Relaxed structures: LiErNiSn

In LiErNiSn, a fraction x of the Er atoms was replaced by La. Every composition used one cell of 16 atoms with 4 of these sites, and the atoms and the lattice relaxed.

LiLaNiSn (F-43m), relaxed in PBEsol (VASP):
{"group": "F-43m", "cell": {"a": 6.703}, "sites": [["La", "4c", 0.25, 0.25, 0.25], ["Li", "4a", 0, 0, 0], ["Ni", "4b", 0, 0, 0.5], ["Sn", "4d", 0.25, 0.25, 0.75]]}

LiLaNiSn (F-43m), relaxed in BEEF-vdW (VASP):
{"group": "F-43m", "cell": {"a": 6.838}, "sites": [["La", "4c", 0.25, 0.25, 0.25], ["Li", "4a", 0, 0, 0], ["Ni", "4b", 0, 0, 0.5], ["Sn", "4d", 0.25, 0.25, 0.75]]}

LiLaNiSn (F-43m), relaxed in r2SCAN (VASP):
{"group": "F-43m", "cell": {"a": 6.772}, "sites": [["La", "4c", 0.25, 0.25, 0.25], ["Li", "4a", 0, 0, 0], ["Ni", "4b", 0, 0, 0.5], ["Sn", "4d", 0.25, 0.25, 0.75]]}
